NaBaSr3Ta3O12 (R-3m)

NaBaSr3Ta3O12 was modelled from NaBa4Ta3O12 (Im-3m) by replacing 75% of the Ba by Sr in an ordered pattern.

How was it computed?
Our DFT code relaxed the cell in HSE06, with our DFT code's soft PAW datasets, plane waves to 420 eV, Gaussian smearing of 0.02 eV. A copy was also relaxed with r2SCAN (our DFT code), the machine-learned potential MACE-MPA-0 and r2SCAN+rVV10 (our DFT code).

Computing times, on virtual CPUs of a shared AMD EPYC server
Method | k-points | One run
HSE06 (our DFT code) | 4×4×4 | 1.7 min on 4 CPUs
HSE06 (VASP) | 2×2×2 | not given
r2SCAN (our DFT code) | 4×4×4 | 74 s on 1 CPU
r2SCAN+rVV10 (our DFT code) | 4×4×4 | 51 s on 1 CPU
B3PW91 (VASP) | 2×2×2 | not given
MACE-MPA-0 | n/a | under 1 s on 1 CPU
One run is the wall time to compute the 20-atom cell from scratch, at fixed geometry with those k-points, plus any analysis of its bands, orbitals and charges, which differs between methods. Semilocal runs correct the energies, forces and stresses of HSE06 (VASP) for a coarse k-mesh, and a single run's time leaves them out.

A machine-learned potential finds that this structure, once disturbed, distorts and gains at least 40 meV per atom.

Where are the atoms?
The crystal is trigonal, R-3m (No. 166, hexagonal axes), with a = 11.593 Å, c = 7.009 Å. Its sites are O 18g (0, 1/4, 1/2), 18h (0.0910, 0.1821, 0.174); Na 3a (0, 0, 0); Sr 9d (0, 1/2, 1/2); Ba 3b (0, 0, 1/2); Ta 9e (0, 1/2, 0). Na has 6 O at 2.20 Å; Ta has 6 O at 1.89 to 2.04 Å.

What does the calculation predict?
Band gap (eV): HSE06 gives 4.65, r2SCAN gives 3.50, r2SCAN+rVV10 gives 3.47
Formation energy (eV/atom): HSE06 gives −2.956, r2SCAN gives −3.148, MACE-MPA-0 gives −3.025, r2SCAN+rVV10 gives −3.207
Volume per atom (Å³): HSE06 gives 13.59, r2SCAN gives 13.60, MACE-MPA-0 gives 14.07, r2SCAN+rVV10 gives 13.47
Harmonic-mean electron mass (m_e): r2SCAN gives 0.805, r2SCAN+rVV10 gives 0.784

In HSE06 the gap is direct; the valence edge is mainly O p; the conduction edge is mainly Ta d.

What is known of its stability?
At 0 K, PBEsol in our DFT code finds it unstable, with imaginary vibration at the zone centre (down to 168i cm⁻¹).